Relaxed structures: Ca2AlTaO6

Hydrostatic pressure was applied to Ca2AlTaO6. The atoms and the lattice relaxed at each pressure.

Ca2AlTaO6 (I4/m), at 4 GPa, relaxed in LDA (VASP):
{"group": "I4/m", "cell": {"a": 5.263, "c": 7.632}, "sites": [["Al", "2a", 0, 0, 0], ["Ca", "4d", 0, 0.5, 0.25], ["O", "4e", 0, 0, 0.2438], ["O", "8h", 0.1845, 0.3033, 0], ["Ta", "2b", 0, 0, 0.5]]}

Ca2AlTaO6 (I4/m), at 8 GPa, relaxed in LDA (VASP):
{"group": "I4/m", "cell": {"a": 5.227, "c": 7.601}, "sites": [["Al", "2a", 0, 0, 0], ["Ca", "4d", 0, 0.5, 0.25], ["O", "4e", 0, 0, 0.2436], ["O", "8h", 0.1827, 0.3042, 0], ["Ta", "2b", 0, 0, 0.5]]}

Ca2AlTaO6 (I4/m), at 12 GPa, relaxed in LDA (VASP):
{"group": "I4/m", "cell": {"a": 5.193, "c": 7.571}, "sites": [["Al", "2a", 0, 0, 0], ["Ca", "4d", 0, 0.5, 0.25], ["O", "4e", 0, 0, 0.2433], ["O", "8h", 0.1811, 0.305, 0], ["Ta", "2b", 0, 0, 0.5]]}

Ca2AlTaO6 (I4/m), at 16 GPa, relaxed in LDA (VASP):
{"group": "I4/m", "cell": {"a": 5.162, "c": 7.543}, "sites": [["Al", "2a", 0, 0, 0], ["Ca", "4d", 0, 0.5, 0.25], ["O", "4e", 0, 0, 0.2431], ["O", "8h", 0.1796, 0.3057, 0], ["Ta", "2b", 0, 0, 0.5]]}
